Computed properties of Sc4Cu3AuGa4 (Pm)

This crystal was built from ScCuGa (C2/m) by relaxing it anew from a structure of space group Pnma, then replacing 25% of the Cu by Au in an ordered pattern.

How was it computed?
VASP relaxed the cell in r2SCAN, with PBE PAW potentials (Sc_sv, Cu, Ga_d, Au), a 500 eV cutoff, Gaussian smearing of 0.1 eV. A copy was also relaxed with PBEsol (Quantum ESPRESSO) and the machine-learned potential PET-MAD-S 1.6.

Computing times, on virtual CPUs of a shared Intel Xeon server
Method | k-points | One run
r2SCAN (VASP) | 5×7×4 | not given
PBEsol (Quantum ESPRESSO) | 5×7×4 | 5.4 min on 16 CPUs
TM (VASP) | 5×7×4 | not given
PET-MAD-S 1.6 | n/a | under 1 s on 1 CPU
One run is the wall time to compute the 12-atom cell from scratch, at fixed geometry with those k-points, plus any analysis of its bands, orbitals and charges, which differs between methods.

The density of states is a broadened average over interpolated bands, and can be 20% or more from the value at the Fermi level itself.

What does the calculation predict?
Formation energy (eV/atom): r2SCAN gives −0.623, PBEsol gives −0.604, PET-MAD-S 1.6 gives −0.623
Volume per atom (Å³): r2SCAN gives 16.93, PBEsol gives 16.47, PET-MAD-S 1.6 gives 16.88
Bulk modulus (GPa): PET-MAD-S 1.6 gives 94
Density of states within 0.4 eV of E_F (states/eV per atom): r2SCAN gives 0.49, PBEsol gives 0.58

It has no band gap in r2SCAN.

What is known of its stability?
At 0 K, PET-MAD-S 1.6 finds no imaginary vibration in a supercell of 48 atoms. Its r2SCAN energy of mixing from ScCuGa and ScAuGa in the Pnma structure is +5 meV/atom.

Where are the atoms?
The crystal is monoclinic (Pm). Its primitive cell in fractional coordinates:
a, b, c = 6.555, 4.229, 7.327 Å; α, β, γ = 90°, 89.85°, 90°
Sc 0.5009 0.25 0.7203
Sc 0.4964 0.75 0.2813
Sc 0.9992 0.75 0.2142
Sc 0.0092 0.25 0.7831
Au 0.7832 0.25 0.4139
Cu 0.2067 0.75 0.5839
Cu 0.7012 0.75 0.9186
Cu 0.2924 0.25 0.0822
Ga 0.7025 0.25 0.0739
Ga 0.2946 0.75 0.9131
Ga 0.7997 0.75 0.6018
Ga 0.214 0.25 0.4136